Monoclinic HfV2C2 from first principles

HfV2C2 was modelled from TiV2C2 (Immm) by replacing Ti by Hf, then rearranging the Hf and V atoms into a pattern of space group C2/m.

How was it computed?
r2SCAN: meta-GGA DFT (VASP), gave the structure
PBEsol: plane-wave DFT (GPAW), relaxed for itself
RPA@r2SCAN: random-phase approximation (VASP), at the r2SCAN geometry

Computing times, on virtual CPUs of a shared Intel Xeon server
Method | k-points | One run
r2SCAN (VASP) | 7×7×7 | not given
r2SCAN (GPAW) | 7×7×7 | 5.5 min on 8 CPUs
PBEsol (GPAW) | 7×7×7 | 2.5 min on 6 CPUs
v2-sregTM (VASP) | 7×7×7 | not given
RPA@r2SCAN (VASP) | n/a | not given
One run is the wall time to compute the 10-atom cell from scratch, at fixed geometry with those k-points, plus any analysis of its bands, orbitals and charges, which differs between methods. The RPA's time for a cell covers about twenty starts of its program, on the primitive cell and several k-meshes, which count as one run.

The formation energy's elemental references include diamond-cubic C. The RPA's numerical error is about 5 meV per atom in a crystal with a clear gap and 15 in one without, or at times three times that, so it doesn't resolve smaller differences. The density of states is a broadened average over interpolated bands, and can be 20% or more from the value at the Fermi level itself.

Where are the atoms?
data_HfV2C2
_symmetry_space_group_name_H-M 'C2/m'
_symmetry_Int_Tables_number 12
_cell_length_a 5.275
_cell_length_b 9.032
_cell_length_c 5.339
_cell_angle_alpha 90
_cell_angle_beta 111.32
_cell_angle_gamma 90
loop_
_atom_site_label
_atom_site_fract_x
_atom_site_fract_y
_atom_site_fract_z
C1 0.2564 0.1599 0.2331
V1 0 0 0
V2 0 0.5 0.5
Hf1 0 0.1661 0.5
V3 0 0.3058 0

What is known of its stability?
At 0 K, the machine-learned potential PET-OMAD-S finds no imaginary vibration in a supercell of 80 atoms. In r2SCAN another ordering, of space group C2/m, lies 155 meV/atom lower. In RPA@r2SCAN (VASP), at the r2SCAN geometry, another ordering, of space group C2/m, lies 136 meV/atom lower. Between two structures, the frozen 4f shell of Hf can add up to 5 meV per atom for each 1% by which their volumes differ.

What does the calculation predict?
Property | Method and value
Formation energy (eV/atom) | r2SCAN gives −0.646, PBEsol gives −0.539, RPA@r2SCAN gives −0.538
Volume per atom (Å³) | r2SCAN gives 11.85, PBEsol gives 11.69
Density of states within 0.4 eV of E_F (states/eV per atom) | r2SCAN gives 0.52, PBEsol gives 0.58

It has no band gap in r2SCAN, and the states at the Fermi level are mainly V d.